Relaxed structures: Zr2SSe3

One point defect at a time was put into Zr2SSe3: Se-on-S antisite; Zr vacancy (next to 2 S and 4 Se). The perfect cell has 36 atoms. Its lattice was held, and the atoms relaxed.

Zr2SSe3 (Cm), relaxed in r2SCAN+D3(BJ) (VASP):
{"group": "Cm", "cell": {"a": 13.835, "b": 3.761, "c": 6.499, "beta": 117.99}, "sites": [["S", "2a", 0.3835, 0, 0.0496], ["Se", "2a", 0.1268, 0.5, 0.9587], ["Se", "2a", 0.1277, 0, 0.4627], ["Se", "2a", 0.3684, 0.5, 0.5356], ["Zr", "2a", 0.4964, 0.5, 0.999], ["Zr", "2a", 0.4971, 0, 0.4945]]}

Zr2SSe3 (Cm), relaxed in rev-vdW-DF2 (VASP):
{"group": "Cm", "cell": {"a": 13.769, "b": 3.745, "c": 6.465, "beta": 117.96}, "sites": [["S", "2a", 0.3813, 0, 0.0472], ["Se", "2a", 0.1296, 0.5, 0.9615], ["Se", "2a", 0.1304, 0, 0.4654], ["Se", "2a", 0.3656, 0.5, 0.5327], ["Zr", "2a", 0.4962, 0.5, 0.9988], ["Zr", "2a", 0.4971, 0, 0.4944]]}

A neutral Se-on-S antisite in Zr2SSe3 (Cm), 36-atom cell, relaxed in r2SCAN+D3(BJ) (VASP):
36
Lattice="-6.9199 -5.6415 0.0893 6.9199 -5.6415 -0.0893 0.9586 5.6415 11.4615" pbc="T T T"
Se 4.502 -5.642 1.102
Se -2.417 -7.526 1.196
Se -2.417 -3.757 1.196
Se 0.882 -9.414 1.693
Se 0.88 -5.642 1.677
Se 0.882 -1.869 1.693
Zr 5.393 -3.762 2.804
Zr -1.525 -5.642 2.889
Zr -1.527 -1.88 2.893
S 3.169 -3.763 4.074
S -3.748 -5.642 4.161
S -3.751 -1.879 4.163
Se -0.59 -7.522 4.557
Se -0.59 -3.761 4.557
Se -0.594 0 4.566
Zr 3.909 -1.882 5.647
Zr 3.911 -5.642 5.651
Zr -3.01 -3.76 5.737
Se 1.519 -5.642 6.873
Se 1.525 -1.883 6.868
Se 1.525 1.883 6.868
Se 4.814 -3.758 7.365
Se 4.829 0 7.355
Se -2.105 -1.884 7.454
Zr 2.411 -3.762 8.572
Zr 2.438 0 8.561
Zr -4.509 -1.879 8.661
Se 0.043 0 9.775
S 0.192 -3.765 9.854
S 0.192 3.765 9.854
Se 3.343 -1.877 10.243
Se 3.343 1.877 10.243
Se -3.577 0 10.332
Zr 7.846 0 11.338
Zr 0.942 -1.901 11.447
Zr 0.942 1.901 11.447

A neutral Se-on-S antisite in Zr2SSe3 (Cm), 36-atom cell, relaxed in rev-vdW-DF2 (VASP):
36
Lattice="-6.8881 -5.617 0.0871 6.8881 -5.617 -0.0871 0.9571 5.617 11.4022" pbc="T T T"
Se 4.451 -5.617 1.081
Se -2.436 -7.493 1.172
Se -2.436 -3.741 1.172
Se 0.909 -9.374 1.7
Se 0.908 -5.617 1.685
Se 0.909 -1.86 1.7
Zr 5.369 -3.744 2.791
Zr -1.518 -5.617 2.873
Zr -1.52 -1.873 2.878
S 3.131 -3.747 4.041
S -3.755 -5.617 4.126
S -3.757 -1.87 4.128
Se -0.558 -7.49 4.548
Se -0.558 -3.744 4.548
Se -0.562 0 4.557
Zr 3.891 -5.617 5.62
Zr 3.889 -1.873 5.618
Zr -2.999 -3.744 5.705
Se 1.483 -5.617 6.822
Se 1.489 -1.874 6.817
Se 1.489 1.874 6.817
Se 4.824 -3.741 7.343
Se 4.84 0 7.333
Se -2.064 -1.876 7.43
Zr 2.4 -3.747 8.528
Zr 2.43 0 8.519
Zr -4.488 -1.871 8.615
Se 0.017 0 9.71
S 0.169 -3.748 9.791
S 0.169 3.748 9.791
Se 3.361 -1.87 10.205
Se 3.361 1.87 10.205
Se -3.529 0 10.291
Zr 7.809 0 11.28
Zr 0.94 -1.893 11.388
Zr 0.94 1.893 11.388

A neutral Zr vacancy (next to 2 S and 4 Se) in Zr2SSe3 (Cm), 36-atom cell, relaxed in r2SCAN+D3(BJ) (VASP) (doubtful: the cell, or its vacuum, may be too small for this result):
35
Lattice="-6.9199 -5.6415 0.0893 6.9199 -5.6415 -0.0893 0.9586 5.6415 11.4615" pbc="T T T"
Se 5.027 -5.642 1.083
Se -2.521 -7.534 1.233
Se -2.521 -3.749 1.233
Se 0.902 -5.642 1.807
Se 0.975 -8.45 1.857
Se 0.975 -2.833 1.857
Zr 5.53 -3.768 2.773
Zr -1.639 -5.642 2.919
Zr -1.39 -1.874 2.862
S 3.318 -3.798 4.076
S -3.794 -5.642 4.194
S -3.602 -1.843 4.166
Se -0.606 -7.441 4.637
Se -0.606 -3.842 4.637
Se -0.461 0 4.559
Zr 3.901 -1.915 5.672
Zr -3.019 -3.726 5.761
Zr -2.896 0 5.797
Se 1.581 -5.642 6.809
Se 1.506 -1.902 6.824
Se 1.506 1.902 6.824
Se 4.828 -3.73 7.402
Se 4.788 0 7.394
Se -2.092 -1.911 7.491
Zr 2.346 0 8.507
Zr 2.344 -3.811 8.651
Zr -4.576 -1.83 8.74
S 0.065 0 9.7
S 0.13 -3.73 9.75
S 0.13 3.73 9.75
Se 3.236 -1.843 10.223
Se 3.236 1.843 10.223
Se -3.646 0 10.317
Zr 0.679 -1.926 11.196
Zr 0.679 1.926 11.196

A neutral Zr vacancy (next to 2 S and 4 Se) in Zr2SSe3 (Cm), 36-atom cell, relaxed in rev-vdW-DF2 (VASP) (doubtful: a reported test of magnetic order or of stability may not show what is said of it):
35
Lattice="-6.8881 -5.617 0.0871 6.8881 -5.617 -0.0871 0.9571 5.617 11.4022" pbc="T T T"
Se 4.932 -5.617 1.049
Se -2.54 -7.497 1.211
Se -2.54 -3.737 1.211
Se 0.991 -8.467 1.847
Se 0.924 -5.617 1.785
Se 0.991 -2.767 1.847
Zr 5.485 -3.758 2.755
Zr -1.404 -1.859 2.842
Zr -1.624 -5.617 2.904
S 3.271 -3.78 4.051
S -3.617 -1.837 4.138
S -3.793 -5.617 4.163
Se -0.437 0 4.542
Se -0.566 -7.41 4.621
Se -0.566 -3.824 4.621
Zr 3.89 -1.908 5.644
Zr -2.998 -3.709 5.731
Zr -2.886 0 5.77
Se 1.546 -5.617 6.762
Se 1.475 -1.894 6.775
Se 1.475 1.894 6.775
Se 4.842 -3.713 7.384
Se 4.807 0 7.377
Se -2.047 -1.904 7.471
Zr 2.341 0 8.464
Zr 2.341 -3.793 8.609
Zr -4.547 -1.824 8.696
S 0.05 0 9.624
S 0.113 -3.713 9.694
S 0.113 3.713 9.694
Se 3.263 -1.833 10.189
Se 3.263 1.833 10.189
Se -3.609 0 10.29
Zr 0.68 -1.907 11.145
Zr 0.68 1.907 11.145
